Relaxed structures: Ti8AlC4

One point defect at a time was put into Ti8AlC4: C vacancy; Ti vacancy (site 1 of 2); Ti vacancy (site 2 of 2). The perfect cell has 26 atoms. Its lattice was held, and the atoms relaxed.

Ti8AlC4 (I4/m), relaxed in r2SCAN:
{"group": "I4/m", "cell": {"a": 10.589, "c": 3.114}, "sites": [["Al", "2a", 0, 0, 0], ["C", "8h", 0.1548, 0.6764, 0], ["Ti", "8h", 0.0418, 0.3416, 0], ["Ti", "8h", 0.1482, 0.8114, 0.5]]}

Ti8AlC4 (I4/m), relaxed in PBEsol:
{"group": "I4/m", "cell": {"a": 10.516, "c": 3.089}, "sites": [["Al", "2a", 0, 0, 0], ["C", "8h", 0.1547, 0.6765, 0], ["Ti", "8h", 0.0418, 0.3412, 0], ["Ti", "8h", 0.1478, 0.8116, 0.5]]}

A neutral C vacancy in Ti8AlC4 (I4/m), 26-atom cell, relaxed in r2SCAN:
25
Lattice="0 0 6.2282 -5.2943 -5.2943 -1.557 5.2943 -5.2943 -1.557" pbc="T T T"
Ti 1.601 -8.604 -1.563
C -1.896 -6.948 -1.57
Ti 1.661 -5.731 -1.555
Al -0.008 -10.55 -0.015
C 1.632 -7.181 -0.009
Ti -0.469 -7.07 0.003
Ti -3.316 -6.858 -0.004
Ti 0.457 -3.589 -0.046
C -1.612 -3.44 0.012
Ti 3.306 -3.758 0.059
Ti 1.603 -8.602 1.56
C -1.915 -6.959 1.573
Ti 1.634 -5.732 1.553
Ti -1.638 -4.873 1.574
C 1.837 -3.657 1.558
Ti -1.565 -1.99 1.554
Al -0.057 -10.518 3.126
C 1.639 -7.167 3.121
Ti -0.468 -7.06 3.11
Ti -3.336 -6.706 3.125
Ti 3.313 -3.761 3.053
C -1.6 -3.404 3.101
Ti 0.462 -3.584 3.163
Ti -1.597 -4.857 4.655
Ti -1.54 -1.988 4.674

A neutral C vacancy in Ti8AlC4 (I4/m), 26-atom cell, relaxed in PBEsol:
25
Lattice="0 0 6.1786 -5.2582 -5.2582 -1.5447 5.2582 -5.2582 -1.5447" pbc="T T T"
C -1.884 -6.904 -1.557
Ti 1.585 -8.544 -1.547
Ti 1.645 -5.687 -1.543
Al -0.004 -10.483 -0.01
C 1.622 -7.123 -0.01
Ti -0.464 -7.014 -0.001
Ti -3.296 -6.81 -0.003
Ti 0.453 -3.559 -0.038
C -1.603 -3.414 0.009
Ti 3.289 -3.736 0.052
Ti 1.586 -8.541 1.545
Ti 1.627 -5.694 1.542
C 1.833 -3.636 1.545
Ti -1.549 -1.977 1.542
C -1.895 -6.912 1.559
Ti -1.631 -4.838 1.558
Ti 3.291 -3.737 3.037
Al -0.045 -10.455 3.098
C 1.627 -7.114 3.098
Ti -0.462 -7.006 3.088
Ti -3.312 -6.676 3.097
Ti 0.456 -3.557 3.129
C -1.594 -3.386 3.079
Ti -1.598 -4.825 4.621
Ti -1.533 -1.973 4.637

A neutral Ti vacancy (site 1 of 2) in Ti8AlC4 (I4/m), 26-atom cell, relaxed in r2SCAN:
25
Lattice="0 0 6.2282 -5.2943 -5.2943 -1.557 5.2943 -5.2943 -1.557" pbc="T T T"
C -1.871 -6.893 -1.558
Ti 1.878 -5.764 -1.568
Ti 1.556 -8.602 -1.545
Ti -0.444 -6.829 -0.051
C 1.63 -7.179 0.001
Ti -3.329 -6.85 -0.042
Ti 0.435 -3.686 -0.015
Ti 3.309 -3.696 0.012
C -1.628 -3.465 0.018
Ti 1.558 -8.606 1.544
C -1.879 -6.865 1.56
Ti 1.748 -5.744 1.566
Al 5.239 -5.33 1.588
Ti -1.739 -4.811 1.551
C 1.864 -3.642 1.557
Ti -1.564 -1.987 1.567
C 1.647 -7.223 3.111
Ti 0.44 -3.67 3.13
Ti 3.3 -3.663 3.104
C -1.63 -3.479 3.093
Ti -3.327 -6.863 3.157
Ti -0.438 -6.816 3.17
Al 5.19 -5.336 4.639
C 1.888 -3.663 4.673
Ti -1.564 -2.139 4.664

A neutral Ti vacancy (site 1 of 2) in Ti8AlC4 (I4/m), 26-atom cell, relaxed in PBEsol:
25
Lattice="0 0 6.1786 -5.2582 -5.2582 -1.5447 5.2582 -5.2582 -1.5447" pbc="T T T"
Ti 1.878 -5.724 -1.553
Ti 1.54 -8.545 -1.538
C -1.858 -6.825 -1.545
C 1.619 -7.129 0
Ti -3.304 -6.797 -0.038
Ti -0.442 -6.78 -0.044
Ti 0.432 -3.657 -0.013
Ti 3.292 -3.663 0.011
C -1.623 -3.454 0.004
Ti 1.541 -8.55 1.538
C -1.866 -6.824 1.547
Ti -1.744 -4.783 1.538
C 1.857 -3.617 1.544
Ti 1.754 -5.706 1.552
Al 5.2 -5.3 1.571
Ti -1.55 -1.985 1.556
C 1.631 -7.162 3.088
Ti -3.302 -6.81 3.127
Ti -0.438 -6.761 3.137
Ti 0.436 -3.643 3.101
Ti 3.284 -3.641 3.08
C -1.626 -3.474 3.084
Al 5.147 -5.31 4.607
C 1.878 -3.637 4.636
Ti -1.551 -2.119 4.626

A neutral Ti vacancy (site 2 of 2) in Ti8AlC4 (I4/m), 26-atom cell, relaxed in r2SCAN:
25
Lattice="0 0 6.2282 -5.2943 -5.2943 -1.557 5.2943 -5.2943 -1.557" pbc="T T T"
Al 0.005 -10.548 -3.094
Ti 1.601 -8.553 -1.583
Ti 1.735 -5.755 -1.578
C -1.889 -6.899 -1.545
Al 0.027 -10.532 -0.023
C 1.675 -7.151 -0.001
Ti -0.437 -6.98 -0.019
Ti -3.33 -6.876 0.001
Ti 3.293 -3.716 0.001
Ti 0.427 -3.627 0.025
C -1.642 -3.494 0.053
C -1.867 -6.955 1.549
Ti 1.595 -8.571 1.578
Ti 1.732 -5.771 1.576
Ti -1.678 -4.897 1.552
C 1.855 -3.67 1.556
Ti -1.533 -2.022 1.555
C 1.584 -7.153 3.108
Ti -0.47 -6.972 3.138
Ti -3.291 -6.865 3.117
Ti 3.287 -3.707 3.117
Ti 0.427 -3.62 3.092
C -1.648 -3.503 3.059
Ti -1.705 -4.767 4.672
C 1.811 -3.64 4.677

A neutral Ti vacancy (site 2 of 2) in Ti8AlC4 (I4/m), 26-atom cell, relaxed in PBEsol:
25
Lattice="0 0 6.1786 -5.2582 -5.2582 -1.5447 5.2582 -5.2582 -1.5447" pbc="T T T"
Al -0.005 -10.501 -3.084
Ti 1.577 -8.506 -1.561
Ti 1.747 -5.722 -1.567
C -1.871 -6.852 -1.535
Al 0.017 -10.487 -0.009
C 1.655 -7.105 0
Ti -0.435 -6.917 -0.015
Ti -3.303 -6.825 0.001
Ti 3.276 -3.688 0.002
Ti 0.423 -3.597 0.017
C -1.63 -3.446 0.044
C -1.853 -6.904 1.538
Ti -1.689 -4.857 1.538
C 1.842 -3.645 1.544
Ti -1.529 -2.002 1.546
Ti 1.568 -8.521 1.557
Ti 1.743 -5.735 1.565
C -1.637 -3.46 3.043
C 1.586 -7.114 3.085
Ti -0.462 -6.912 3.108
Ti -3.267 -6.818 3.091
Ti 3.269 -3.684 3.09
Ti 0.423 -3.591 3.075
Ti -1.703 -4.735 4.637
C 1.814 -3.623 4.639
